Relaxed structures: SnSi4C5

Biaxial strain was applied to SnSi4C5 in the (001) plane. Positive strain is tensile. Indices refer to the conventional cell of the ordered crystal (Imm2). The atoms and the rest of the lattice relaxed, so that the only stress is the imposed one.

SnSi4C5 (Imm2), -1.5% biaxial strain in the (001) plane, relaxed in PBE (VASP):
{"group": "Imm2", "cell": {"a": 3.136, "b": 15.757, "c": 4.562}, "sites": [["C", "2a", 0, 0, 0.0618], ["C", "4d", 0, 0.1996, 0.9895], ["C", "4d", 0, 0.3875, 0.9829], ["Si", "4d", 0, 0.1052, 0.2506], ["Si", "4d", 0, 0.2961, 0.2454], ["Sn", "2b", 0, 0.5, 0.2514]]}

SnSi4C5 (Imm2), -3% biaxial strain in the (001) plane, relaxed in PBE (VASP):
{"group": "Imm2", "cell": {"a": 3.089, "b": 15.517, "c": 4.608}, "sites": [["C", "2a", 0, 0, 0.0613], ["C", "4d", 0, 0.1995, 0.9893], ["C", "4d", 0, 0.3875, 0.9832], ["Si", "4d", 0, 0.1053, 0.2506], ["Si", "4d", 0, 0.2961, 0.2455], ["Sn", "2b", 0, 0.5, 0.2515]]}

SnSi4C5 (Imm2), -4.5% biaxial strain in the (001) plane, relaxed in PBE (VASP):
{"group": "Imm2", "cell": {"a": 3.041, "b": 15.277, "c": 4.653}, "sites": [["C", "2a", 0, 0, 0.9391], ["C", "4d", 0, 0.1994, 0.0109], ["C", "4d", 0, 0.3874, 0.0166], ["Si", "4d", 0, 0.1053, 0.7493], ["Si", "4d", 0, 0.296, 0.7544], ["Sn", "2b", 0, 0.5, 0.7483]]}

SnSi4C5 (Imm2), -4.5% biaxial strain in the (001) plane, other dimensions held, relaxed in PBE (VASP):
{"group": "Imm2", "cell": {"a": 3.041, "b": 15.277, "c": 4.514}, "sites": [["C", "2a", 0, 0, 0.0622], ["C", "4d", 0, 0.1995, 0.9889], ["C", "4d", 0, 0.3873, 0.9832], ["Si", "4d", 0, 0.1054, 0.2505], ["Si", "4d", 0, 0.2958, 0.2462], ["Sn", "2b", 0, 0.5, 0.2501]]}
